Relaxed structures: MoRh

Biaxial strain was applied to MoRh in the (100) plane. Positive strain is tensile. The atoms and the rest of the lattice relaxed, so that the only stress is the imposed one.

MoRh (Pmma), -1% biaxial strain in the (100) plane, relaxed in r2SCAN (VASP):
{"group": "Pmma", "cell": {"a": 4.436, "b": 2.71, "c": 4.768}, "sites": [["Mo", "2e", 0.25, 0, 0.8282], ["Rh", "2f", 0.25, 0.5, 0.3271]]}

MoRh (Pmma), -1% biaxial strain in the (100) plane, relaxed in PBEsol (GPAW):
{"group": "Pmma", "cell": {"a": 4.414, "b": 2.697, "c": 4.736}, "sites": [["Mo", "2e", 0.25, 0, 0.8283], ["Rh", "2f", 0.25, 0.5, 0.3271]]}

MoRh (Pmma), +1% biaxial strain in the (100) plane, relaxed in r2SCAN (VASP):
{"group": "Pmma", "cell": {"a": 4.379, "b": 2.765, "c": 4.865}, "sites": [["Mo", "2e", 0.25, 0, 0.8291], ["Rh", "2f", 0.25, 0.5, 0.326]]}

MoRh (Pmma), +1% biaxial strain in the (100) plane, relaxed in PBEsol (GPAW):
{"group": "Pmma", "cell": {"a": 4.36, "b": 2.752, "c": 4.832}, "sites": [["Mo", "2e", 0.25, 0, 0.829], ["Rh", "2f", 0.25, 0.5, 0.3261]]}

MoRh (Pmma), +2% biaxial strain in the (100) plane, relaxed in r2SCAN (VASP):
{"group": "Pmma", "cell": {"a": 4.348, "b": 2.793, "c": 4.913}, "sites": [["Mo", "2e", 0.25, 0, 0.8301], ["Rh", "2f", 0.25, 0.5, 0.3251]]}

MoRh (Pmma), +2% biaxial strain in the (100) plane, relaxed in PBEsol (GPAW):
{"group": "Pmma", "cell": {"a": 4.331, "b": 2.779, "c": 4.88}, "sites": [["Mo", "2e", 0.25, 0, 0.8298], ["Rh", "2f", 0.25, 0.5, 0.3253]]}

MoRh (Pmma), +2% biaxial strain in the (100) plane, other dimensions held, relaxed in r2SCAN (VASP):
{"group": "Pmma", "cell": {"a": 4.407, "b": 2.793, "c": 4.913}, "sites": [["Mo", "2e", 0.25, 0, 0.8296], ["Rh", "2f", 0.25, 0.5, 0.3251]]}

MoRh (Pmma), +2% biaxial strain in the (100) plane, other dimensions held, relaxed in PBEsol (GPAW):
{"group": "Pmma", "cell": {"a": 4.386, "b": 2.779, "c": 4.88}, "sites": [["Mo", "2e", 0.25, 0, 0.8294], ["Rh", "2f", 0.25, 0.5, 0.3253]]}
